Computed properties of HfZr4V2N7 (Cm)

The starting structure is that of ZrN (Fm-3m), with 2/7 of the Zr replaced by V and 1/7 of the Zr replaced by Hf in one ordered arrangement.

How was it computed?
The geometry is from PBEsol (VASP, 520 eV cutoff) under symmetry constraints. Values from the machine-learned potential PET-MAD-S 1.6 follow a separate relaxation.

Computing times, on virtual CPUs of a shared server
Method | k-points | One run
PBEsol (VASP) | 10×10×3 | 3.1 min on 6 CPUs
PET-MAD-S 1.6 | n/a | under 1 s on 1 CPU
One run is the wall time to compute the 14-atom cell from scratch, at fixed geometry with those k-points, plus any analysis of its bands, orbitals and charges, which differs between methods.

The density of states is a broadened average over interpolated bands, and can be 20% or more from the value at the Fermi level itself.

Where are the atoms?
The crystal is monoclinic, Cm (No. 8), with a = 10.371 Å, b = 3.128 Å, c = 9.419 Å, β = 96.1°. Its sites are N 2a (0.9929, 0, 0.002), 2a (0.2928, 0, 0.141), 2a (0.5597, 0, 0.280), 2a (0.8606, 0, 0.421), 2a (0.1390, 0, 0.569), 2a (0.4296, 0, 0.720), 2a (0.7261, 0, 0.866); V 2a (0.9254, 0, 0.197), 2a (0.3599, 0, 0.947); Zr 2a (0.6424, 0, 0.072), 2a (0.2149, 0, 0.353), 2a (0.7858, 0, 0.648), 2a (0.0720, 0, 0.790); Hf 2a (0.4989, 0, 0.493).

What does the calculation predict?
Property | PBEsol | PET-MAD-S 1.6
Formation energy (eV/atom) | −1.692 | −1.693
Volume per atom (Å³) | 10.85 | 11.17
Bulk modulus (GPa) | n/a | 224
Density of states within 0.4 eV of E_F (states/eV per atom) | 0.42 | n/a

It has no band gap in PBEsol, and the states at the Fermi level are mainly V d and Zr d.

What is known of its stability?
At 0 K, PET-MAD-S 1.6 finds it unstable, with imaginary vibration in a supercell of 56 atoms (down to 63i cm⁻¹).